Relaxed structures: AgBS2

Biaxial strain was applied to AgBS2 in the (001) plane. Positive strain is tensile. Indices refer to the conventional cell of the ordered crystal (C2/c). The atoms and the rest of the lattice relaxed, so that the only stress is the imposed one.

AgBS2 (C2/c), relaxed in rVV10 (our DFT code):
{"group": "C2/c", "cell": {"a": 7.643, "b": 8.967, "c": 5.225, "beta": 117.82}, "sites": [["Ag", "4e", 0, 0.0865, 0.25], ["B", "4e", 0, 0.4949, 0.25], ["S", "8f", 0.1454, 0.3844, 0.605]]}

AgBS2 (C2/c), relaxed in r2SCAN+D3(BJ) (our DFT code) (doubtful: it relaxed to a cell whose proportions differ from the given one's by over 8%):
{"group": "C2/c", "cell": {"a": 7.719, "b": 8.567, "c": 5.168, "beta": 120.3}, "sites": [["Ag", "4e", 0, 0.0869, 0.25], ["B", "4e", 0, 0.4945, 0.25], ["S", "8f", 0.1492, 0.3811, 0.6183]]}

AgBS2 (C2/c), relaxed in LDA (VASP):
{"group": "C2/c", "cell": {"a": 7.49, "b": 8.473, "c": 5.138, "beta": 118.72}, "sites": [["Ag", "4e", 0, 0.0865, 0.75], ["B", "4e", 0, 0.494, 0.75], ["S", "8f", 0.1498, 0.3806, 0.1115]]}

AgBS2 (C2/c), -1% biaxial strain in the (001) plane, relaxed in HSE06+D3 (VASP):
{"group": "C2/c", "cell": {"a": 7.435, "b": 9.022, "c": 5.188, "beta": 116.34}, "sites": [["Ag", "4e", 0, 0.0999, 0.75], ["B", "4e", 0, 0.4961, 0.75], ["S", "8f", 0.1434, 0.3865, 0.0966]]}

AgBS2 (C2/c), -1% biaxial strain in the (001) plane, relaxed in rVV10 (our DFT code):
{"group": "C2/c", "cell": {"a": 7.567, "b": 8.877, "c": 5.236, "beta": 116.98}, "sites": [["Ag", "4e", 0, 0.0844, 0.25], ["B", "4e", 0, 0.4944, 0.25], ["S", "8f", 0.1451, 0.3836, 0.6025]]}

AgBS2 (C2/c), -1% biaxial strain in the (001) plane, relaxed in r2SCAN+D3(BJ) (our DFT code) (doubtful: it relaxed to a cell whose proportions differ from the given one's by over 8%):
{"group": "C2/c", "cell": {"a": 7.641, "b": 8.482, "c": 5.181, "beta": 119.45}, "sites": [["Ag", "4e", 0, 0.0841, 0.75], ["B", "4e", 0, 0.4938, 0.75], ["S", "8f", 0.1488, 0.3804, 0.1154]]}

AgBS2 (C2/c), -2% biaxial strain in the (001) plane, relaxed in HSE06+D3 (VASP):
{"group": "C2/c", "cell": {"a": 7.36, "b": 8.931, "c": 5.195, "beta": 115.47}, "sites": [["Ag", "4e", 0, 0.0972, 0.75], ["B", "4e", 0, 0.4956, 0.75], ["S", "8f", 0.1432, 0.3856, 0.0941]]}

AgBS2 (C2/c), -2% biaxial strain in the (001) plane, relaxed in rVV10 (our DFT code):
{"group": "C2/c", "cell": {"a": 7.491, "b": 8.787, "c": 5.249, "beta": 116.15}, "sites": [["Ag", "4e", 0, 0.0821, 0.75], ["B", "4e", 0, 0.4939, 0.75], ["S", "8f", 0.1449, 0.383, 0.1]]}

AgBS2 (C2/c), -2% biaxial strain in the (001) plane, relaxed in r2SCAN+D3(BJ) (our DFT code) (doubtful: it relaxed to a cell whose proportions differ from the given one's by over 8%):
{"group": "C2/c", "cell": {"a": 7.563, "b": 8.396, "c": 5.195, "beta": 118.63}, "sites": [["Ag", "4e", 0, 0.0811, 0.25], ["B", "4e", 0, 0.4931, 0.25], ["S", "8f", 0.1484, 0.3797, 0.6128]]}

AgBS2 (C2/c), -3% biaxial strain in the (001) plane, relaxed in HSE06+D3 (VASP):
{"group": "C2/c", "cell": {"a": 7.286, "b": 8.84, "c": 5.205, "beta": 114.61}, "sites": [["Ag", "4e", 0, 0.0947, 0.75], ["B", "4e", 0, 0.495, 0.75], ["S", "8f", 0.1429, 0.3849, 0.0918]]}

AgBS2 (C2/c), -3% biaxial strain in the (001) plane, relaxed in rVV10 (our DFT code):
{"group": "C2/c", "cell": {"a": 7.415, "b": 8.697, "c": 5.263, "beta": 115.32}, "sites": [["Ag", "4e", 0, 0.0796, 0.75], ["B", "4e", 0, 0.4933, 0.75], ["S", "8f", 0.1447, 0.3823, 0.0976]]}

AgBS2 (C2/c), -3% biaxial strain in the (001) plane, relaxed in r2SCAN+D3(BJ) (our DFT code) (doubtful: it relaxed to a cell whose proportions differ from the given one's by over 8%):
{"group": "C2/c", "cell": {"a": 7.485, "b": 8.31, "c": 5.21, "beta": 117.82}, "sites": [["Ag", "4e", 0, 0.0778, 0.75], ["B", "4e", 0, 0.4923, 0.75], ["S", "8f", 0.1481, 0.379, 0.1103]]}

AgBS2 (C2/c), -3% biaxial strain in the (001) plane, relaxed in LDA (VASP):
{"group": "C2/c", "cell": {"a": 7.264, "b": 8.219, "c": 5.182, "beta": 116.21}, "sites": [["Ag", "4e", 0, 0.0771, 0.25], ["B", "4e", 0, 0.4914, 0.25], ["S", "8f", 0.1488, 0.3787, 0.6042]]}

AgBS2 (C2/c), -3% biaxial strain in the (001) plane, other dimensions held, relaxed in HSE06+D3 (VASP):
{"group": "C2/c", "cell": {"a": 7.284, "b": 8.84, "c": 5.149, "beta": 116.5}, "sites": [["Ag", "4e", 0, 0.0927, 0.25], ["B", "4e", 0, 0.4942, 0.25], ["S", "8f", 0.1432, 0.3827, 0.5991]]}

AgBS2 (C2/c), -3% biaxial strain in the (001) plane, other dimensions held, relaxed in rVV10 (our DFT code):
{"group": "C2/c", "cell": {"a": 7.414, "b": 8.697, "c": 5.191, "beta": 117.11}, "sites": [["Ag", "4e", 0, 0.0793, 0.75], ["B", "4e", 0, 0.4925, 0.75], ["S", "8f", 0.1451, 0.3798, 0.1052]]}

AgBS2 (C2/c), -3% biaxial strain in the (001) plane, other dimensions held, relaxed in r2SCAN+D3(BJ) (our DFT code) (doubtful: it relaxed to a cell whose proportions differ from the given one's by over 8%):
{"group": "C2/c", "cell": {"a": 7.487, "b": 8.31, "c": 5.132, "beta": 119.59}, "sites": [["Ag", "4e", 0, 0.0762, 0.25], ["B", "4e", 0, 0.4916, 0.25], ["S", "8f", 0.1492, 0.3764, 0.619]]}
